Relaxed structures: Rb2SnO2

Biaxial strain was applied to Rb2SnO2 in the (001) plane. Positive strain is tensile. The atoms and the rest of the lattice relaxed, so that the only stress is the imposed one.

Rb2SnO2 (P212121), -0.5% biaxial strain in the (001) plane, relaxed in PBE:
{"group": "P2_12_12_1", "cell": {"a": 5.866, "b": 7.609, "c": 11.497}, "sites": [["O", "4a", 0.012, 0.4168, 0.9339], ["O", "4a", 0.155, 0.3052, 0.547], ["Rb", "4a", 0.0032, 0.651, 0.743], ["Rb", "4a", 0.0041, 0.1081, 0.0815], ["Sn", "4a", 0.0031, 0.6094, 0.0559]]}

Rb2SnO2 (P212121), -1% biaxial strain in the (001) plane, relaxed in PBE:
{"group": "P2_12_12_1", "cell": {"a": 5.837, "b": 7.571, "c": 11.513}, "sites": [["O", "4a", 0.0131, 0.416, 0.9338], ["O", "4a", 0.1513, 0.3065, 0.5484], ["Rb", "4a", 0.0025, 0.6465, 0.7413], ["Rb", "4a", 0.005, 0.109, 0.0826], ["Sn", "4a", 0.004, 0.6097, 0.0554]]}

Rb2SnO2 (P212121), -1.5% biaxial strain in the (001) plane, relaxed in PBE:
{"group": "P2_12_12_1", "cell": {"a": 5.807, "b": 7.533, "c": 11.532}, "sites": [["O", "4a", 0.0135, 0.4152, 0.9337], ["O", "4a", 0.1485, 0.3077, 0.5495], ["Rb", "4a", 0.0022, 0.6429, 0.7399], ["Rb", "4a", 0.0056, 0.1097, 0.0837], ["Sn", "4a", 0.0042, 0.6099, 0.055]]}

Rb2SnO2 (P212121), -1.5% biaxial strain in the (001) plane, other dimensions held, relaxed in PBE:
{"group": "P2_12_12_1", "cell": {"a": 5.807, "b": 7.533, "c": 11.479}, "sites": [["O", "4a", 0.0134, 0.415, 0.9341], ["O", "4a", 0.1481, 0.3079, 0.5499], ["Rb", "4a", 0.0025, 0.6414, 0.7391], ["Rb", "4a", 0.0055, 0.1096, 0.0843], ["Sn", "4a", 0.0043, 0.6103, 0.0555]]}
